Relaxed structures: Ge2Ga2Te5

In Ge2Ga2Te5, every Ga atom was replaced by Al, Y or In. Each began in the structure of Ge2Ga2Te5, and the atoms and the lattice relaxed within its symmetry.

Ge2Al2Te5 (P-3m1), relaxed in rVV10:
{"group": "P-3m1", "cell": {"a": 4.162, "c": 17.001}, "sites": [["Al", "2c", 0, 0, 0.324], ["Ge", "2d", "1/3", "2/3", 0.8935], ["Te", "1a", 0, 0, 0], ["Te", "2d", "1/3", "2/3", 0.2132], ["Te", "2d", "1/3", "2/3", 0.5962]]}

Ge2In2Te5 (P-3m1), relaxed in rVV10:
{"group": "P-3m1", "cell": {"a": 4.335, "c": 17.03}, "sites": [["Ge", "2d", "1/3", "2/3", 0.8968], ["In", "2c", 0, 0, 0.3234], ["Te", "1a", 0, 0, 0], ["Te", "2d", "1/3", "2/3", 0.202], ["Te", "2d", "1/3", "2/3", 0.5874]]}

Ge2Al2Te5 (P-3m1), held on the lattice of Ge2Ga2Te5, relaxed in rVV10:
{"group": "P-3m1", "cell": {"a": 4.198, "c": 16.843}, "sites": [["Al", "2c", 0, 0, 0.3246], ["Ge", "2d", "1/3", "2/3", 0.8935], ["Te", "1a", 0, 0, 0], ["Te", "2d", "1/3", "2/3", 0.2132], ["Te", "2d", "1/3", "2/3", 0.5957]]}
